Relaxed structures: CoPdNi4

In CoPdNi4, a fraction x of the Co atoms was replaced by Mn. Every composition used one cell of 12 atoms with 2 of these sites, and the atoms and the lattice relaxed.

MnPdNi4 (P-1), spin-polarized, relaxed in PBEsol:
{"group": "P-1", "cell": {"a": 2.602, "b": 5.108, "c": 5.519, "alpha": 76.5, "beta": 76.37, "gamma": 89.99}, "sites": [["Mn", "1d", 0.5, 0, 0], ["Ni", "2i", 0.1712, 0.3297, 0.6577], ["Ni", "2i", 0.1725, 0.8428, 0.655], ["Pd", "1e", 0.5, 0.5, 0]]}
